Relaxed structures: La3BiO6

In La3BiO6, a fraction x of the Bi atoms was replaced by As. Every composition used one cell of 20 atoms with 2 of these sites, and the atoms and the lattice relaxed.

La3BiO6 (R-3), relaxed in r2SCAN (our DFT code):
{"group": "R-3", "cell": {"a": 10.254, "c": 11.948}, "sites": [["Bi", "3a", 0, 0, 0], ["Bi", "3b", 0, 0, 0.5], ["La", "18f", 0.0389, 0.7733, 0.2087], ["O", "18f", 0.028, 0.8401, 0.8713], ["O", "18f", 0.0287, 0.8095, 0.4045]]}

La3BiO6 (R-3), relaxed in r2SCAN+D3(BJ)-ATM (our DFT code):
{"group": "R-3", "cell": {"a": 10.235, "c": 11.916}, "sites": [["Bi", "3a", 0, 0, 0], ["Bi", "3b", 0, 0, 0.5], ["La", "18f", 0.0389, 0.7733, 0.2086], ["O", "18f", 0.028, 0.8401, 0.8713], ["O", "18f", 0.0284, 0.8094, 0.4044]]}

La3BiO6 (R-3), relaxed in SCAN+rVV10 (VASP):
{"group": "R-3", "cell": {"a": 10.216, "c": 11.882}, "sites": [["Bi", "3a", 0, 0, 0], ["Bi", "3b", 0, 0, 0.5], ["La", "18f", 0.0389, 0.7734, 0.2085], ["O", "18f", 0.0279, 0.8082, 0.4043], ["O", "18f", 0.0281, 0.8399, 0.8706]]}

La6BiAsO12 (R-3), unstable to distortion according to a learned potential, relaxed in PBEsol (our DFT code):
{"group": "R-3", "cell": {"a": 10.235, "c": 11.234}, "sites": [["As", "3a", 0, 0, 0], ["Bi", "3b", 0, 0, 0.5], ["La", "18f", 0.0402, 0.7765, 0.1972], ["O", "18f", 0.0282, 0.8438, 0.8843], ["O", "18f", 0.0344, 0.8121, 0.4033]]}

La6BiAsO12 (R-3), unstable to distortion according to a learned potential, relaxed in r2SCAN+D3(BJ)-ATM (our DFT code):
{"group": "R-3", "cell": {"a": 10.319, "c": 11.206}, "sites": [["As", "3a", 0, 0, 0], ["Bi", "3b", 0, 0, 0.5], ["La", "18f", 0.0407, 0.7768, 0.1956], ["O", "18f", 0.0283, 0.8436, 0.8853], ["O", "18f", 0.0342, 0.8135, 0.4028]]}

La6BiAsO12 (R-3), unstable to distortion according to a learned potential, relaxed in SCAN+rVV10 (VASP):
{"group": "R-3", "cell": {"a": 10.307, "c": 11.154}, "sites": [["As", "3a", 0, 0, 0], ["Bi", "3b", 0, 0, 0.5], ["La", "18f", 0.0409, 0.7772, 0.1951], ["O", "18f", 0.0286, 0.8432, 0.8851], ["O", "18f", 0.0341, 0.8127, 0.4026]]}

La3AsO6 (R-3), unstable to distortion according to a learned potential, relaxed in PBEsol (our DFT code):
{"group": "R-3", "cell": {"a": 10.011, "c": 11.332}, "sites": [["As", "3a", 0, 0, 0], ["As", "3b", 0, 0, 0.5], ["La", "18f", 0.0422, 0.7755, 0.2019], ["O", "18f", 0.0282, 0.8428, 0.8845], ["O", "18f", 0.0309, 0.8242, 0.4051]]}

La3AsO6 (R-3), unstable to distortion according to a learned potential, relaxed in r2SCAN+D3(BJ)-ATM (our DFT code):
{"group": "R-3", "cell": {"a": 10.079, "c": 11.343}, "sites": [["As", "3a", 0, 0, 0], ["As", "3b", 0, 0, 0.5], ["La", "18f", 0.0425, 0.7757, 0.201], ["O", "18f", 0.0283, 0.8428, 0.8853], ["O", "18f", 0.0306, 0.825, 0.4045]]}

La3AsO6 (R-3), unstable to distortion according to a learned potential, relaxed in SCAN+rVV10 (VASP):
{"group": "R-3", "cell": {"a": 10.062, "c": 11.298}, "sites": [["As", "3a", 0, 0, 0], ["As", "3b", 0, 0, 0.5], ["La", "18f", 0.0426, 0.7759, 0.2006], ["O", "18f", 0.0285, 0.8424, 0.8851], ["O", "18f", 0.0305, 0.8247, 0.4041]]}
